Relaxed structures: NaZnCdInS4

The Cd and In atoms of NaZnCdInS4 were arranged in different patterns on the sites that they share. All patterns used one cell of 16 atoms with 4 of these sites, and the atoms and the lattice relaxed.

NaZnCdInS4 (P1), relaxed in r2SCAN (VASP):
16
Lattice="-7.3713 -2.0322 -0.1388 0.0025 8.1196 0.0016 -4.2602 2.0273 -6.5596" pbc="T T T"
Na -4.335 2.031 -6.501
Na -4.334 6.091 -6.5
S -3.797 4.061 -4.951
S -3.796 8.121 -4.95
S -7.998 -0.004 -4.582
S -7.997 4.056 -4.581
Zn -9.233 2.028 -3.851
Zn -9.232 6.088 -3.85
In -5.708 4.057 -3.477
In -5.707 8.117 -3.476
S -5.67 2.027 -2.022
S -5.669 6.087 -2.021
S -2.217 4.055 -1.44
S -2.216 8.115 -1.439
Cd -3.456 2.025 -0.662
Cd -3.454 6.085 -0.661

NaZnCdInS4 (started in P1), relaxed in PBEsol (GPAW) (doubtful: it relaxed to a cell whose proportions differ from the given one's by over 8%):
{"group": "Cm", "cell": {"a": 14.619, "b": 4.028, "c": 7.05, "beta": 114.04}, "sites": [["Cd", "2a", 0.2439, 0, 0.9072], ["In", "2a", 0.0055, 0.5, 0.481], ["Na", "2a", 0.4923, 0.5, 0.0127], ["S", "2a", 0.0526, 0, 0.7076], ["S", "2a", 0.0865, 0.5, 0.2444], ["S", "2a", 0.3011, 0.5, 0.7822], ["S", "2a", 0.3149, 0, 0.3148], ["Zn", "2a", 0.2563, 0.5, 0.4308]]}

NaZnCdInS4 (P1), relaxed in HSE06 (VASP):
16
Lattice="-7.398 -2.0372 -0.1079 0.0003 8.1477 -0.0021 -4.2499 2.0384 -6.5597" pbc="T T T"
Na -4.312 2.034 -6.507
Na -4.311 6.108 -6.508
S -3.819 4.072 -4.937
S -3.819 8.146 -4.938
S -8.002 0.002 -4.565
S -8.001 4.076 -4.567
Zn -9.255 2.039 -3.822
Zn -9.255 6.113 -3.823
In -5.72 4.075 -3.46
In -5.72 8.148 -3.461
S -5.677 2.038 -2.015
S -5.676 6.112 -2.016
S -2.229 4.076 -1.428
S -2.229 8.15 -1.429
Cd -3.454 2.04 -0.657
Cd -3.454 6.114 -0.658

NaZnCdInS4 (P1), P1 order with 80% unlike pairs, relaxed in PBEsol (GPAW) (doubtful: it relaxed to a cell whose proportions differ from the given one's by over 8%):
16
Lattice="-7.3285 -1.9949 -0.3153 -0.0261 8.0751 -0.0057 -4.4033 2.037 -6.509" pbc="T T T"
Na -4.629 2.012 -6.379
Na -4.69 6.029 -6.367
S -3.673 8.049 -5.126
S -3.811 4.036 -4.946
S -8.018 8.138 -4.724
S -7.959 4.075 -4.604
Zn -9.21 2.078 -4.05
Zn -9.242 6.092 -4.069
Cd -5.596 8.134 -3.64
In -5.678 4.015 -3.414
S -5.717 6.11 -2.075
S -5.765 1.99 -2.05
S -2.366 4.075 -1.454
S -2.356 8.099 -1.462
In -3.609 6.086 -0.761
Cd -3.663 2.044 -0.687

NaZnCdInS4 (P1), P1 order with 80% unlike pairs, relaxed in HSE06 (VASP):
16
Lattice="-7.4841 -2.0261 -0.1617 -0.0193 8.1753 -0.01 -4.3603 2.0621 -6.4698" pbc="T T T"
Na -4.454 2.04 -6.392
Na -4.512 6.11 -6.404
S -3.789 8.15 -5.011
S -3.908 4.096 -4.869
S -8.142 0.054 -4.617
S -8.073 4.115 -4.471
Zn -9.389 2.105 -3.896
Zn -9.42 6.14 -3.909
Cd -5.733 8.234 -3.535
In -5.767 4.07 -3.331
S -5.781 2.05 -1.954
S -5.727 6.156 -1.967
S -2.347 4.14 -1.401
S -2.334 8.168 -1.4
In -3.59 6.154 -0.697
Cd -3.624 2.063 -0.627

NaZnCdInS4 (P1), P1 order with 60% unlike pairs, relaxed in r2SCAN (VASP):
16
Lattice="-7.4656 -2.0091 -0.1857 -0.0392 8.1783 0.0344 -4.3644 2.0332 -6.4341" pbc="T T T"
Na -4.481 2.011 -6.388
Na -4.535 6.055 -6.331
S -3.764 4.017 -4.945
S -3.883 8.132 -4.879
S -8.128 4.165 -4.478
S -8.097 8.176 -4.502
Zn -9.386 6.105 -3.875
Zn -9.438 2.292 -3.843
Cd -5.718 4.063 -3.464
In -5.754 8.186 -3.353
S -5.832 2.003 -1.982
S -5.704 6.144 -1.912
S -2.366 4.139 -1.356
S -2.357 8.207 -1.367
Cd -3.707 2.059 -0.621
In -3.561 6.175 -0.636

NaZnCdInS4 (P1), P1 order with 60% unlike pairs, relaxed in PBEsol (GPAW) (doubtful: it relaxed to a cell whose proportions differ from the given one's by over 8%):
16
Lattice="-7.3617 -1.9926 -0.271 -0.0322 8.0923 -0.0038 -4.3821 2.0382 -6.4682" pbc="T T T"
Na -4.575 1.99 -6.383
Na -4.638 5.973 -6.331
S -3.674 3.976 -5.02
S -3.823 8.048 -4.961
S -7.99 0.041 -4.603
S -8.005 4.134 -4.59
Zn -9.259 2.214 -3.967
Zn -9.267 6.052 -3.996
Cd -5.62 4.038 -3.559
In -5.685 8.132 -3.434
S -5.809 2.039 -2.046
S -5.686 6.083 -2.021
S -2.335 0.063 -1.433
S -2.372 4.097 -1.415
Cd -3.722 2.062 -0.67
In -3.567 6.128 -0.72

NaZnCdInS4 (P1), P1 order with 60% unlike pairs, relaxed in HSE06 (VASP) (doubtful: this method may have relaxed the cell to another structure than the given one):
16
Lattice="-7.5465 -1.9242 -0.0636 -0.172 8.3108 0.1629 -4.3329 2.0357 -6.3273" pbc="T T T"
Na -4.324 2.076 -6.296
Na -4.446 6.195 -6.236
S -4.006 4.113 -4.75
S -4.005 8.261 -4.665
S -8.305 4.334 -4.284
S -8.176 8.243 -4.269
Zn -9.818 2.731 -3.559
Zn -9.534 6.328 -3.601
Cd -5.934 4.103 -3.226
In -5.874 8.267 -3.145
S -5.845 1.944 -1.867
S -5.791 6.228 -1.694
S -2.433 4.263 -1.218
S -2.467 8.342 -1.175
Cd -3.689 2.09 -0.561
In -3.63 6.28 -0.446
